Relaxed structures: HfIrSn

The crystal structure of HfIrSn was changed from P-62m to F-43m or Pnma. The composition was held, and the atoms and the lattice relaxed within each structure's symmetry.

HfIrSn (P-62m), unstable to distortion according to a learned potential, relaxed in r2SCAN (VASP):
{"group": "P-62m", "cell": {"a": 7.293, "c": 3.699}, "sites": [["Hf", "3f", 0, 0.606, 0], ["Ir", "1a", 0, 0, 0], ["Ir", "2d", "1/3", "2/3", 0.5], ["Sn", "3g", 0, 0.2674, 0.5]]}

HfIrSn (P-62m), unstable to distortion according to a learned potential, relaxed in PBEsol (Quantum ESPRESSO):
{"group": "P-62m", "cell": {"a": 7.274, "c": 3.651}, "sites": [["Hf", "3f", 0, 0.6054, 0], ["Ir", "1a", 0, 0, 0], ["Ir", "2d", "1/3", "2/3", 0.5], ["Sn", "3g", 0, 0.2679, 0.5]]}

HfIrSn (P-62m), unstable to distortion according to a learned potential, relaxed in mBEEF (VASP):
{"group": "P-62m", "cell": {"a": 7.222, "c": 3.663}, "sites": [["Hf", "3f", 0, 0.6053, 0], ["Ir", "1a", 0, 0, 0], ["Ir", "2d", "1/3", "2/3", 0.5], ["Sn", "3g", 0, 0.2678, 0.5]]}

HfIrSn (F-43m), relaxed in PBEsol (Quantum ESPRESSO):
{"group": "F-43m", "cell": {"a": 6.293}, "sites": [["Hf", "4a", 0, 0, 0], ["Ir", "4c", 0.25, 0.25, 0.25], ["Sn", "4b", 0, 0, 0.5]]}

HfIrSn (F-43m), relaxed in mBEEF (VASP):
{"group": "F-43m", "cell": {"a": 6.269}, "sites": [["Hf", "4a", 0, 0, 0], ["Ir", "4c", 0.25, 0.25, 0.25], ["Sn", "4b", 0, 0, 0.5]]}

HfIrSn (Pnma), relaxed in PBEsol (Quantum ESPRESSO):
{"group": "Pnma", "cell": {"a": 6.79, "b": 4.224, "c": 7.896}, "sites": [["Hf", "4c", 0.0233, 0.25, 0.7712], ["Ir", "4c", 0.1262, 0.25, 0.4209], ["Sn", "4c", 0.2326, 0.25, 0.0935]]}

HfIrSn (Pnma), relaxed in mBEEF (VASP):
{"group": "Pnma", "cell": {"a": 6.829, "b": 4.217, "c": 7.818}, "sites": [["Hf", "4c", 0.0202, 0.25, 0.7687], ["Ir", "4c", 0.123, 0.25, 0.4203], ["Sn", "4c", 0.2327, 0.25, 0.091]]}
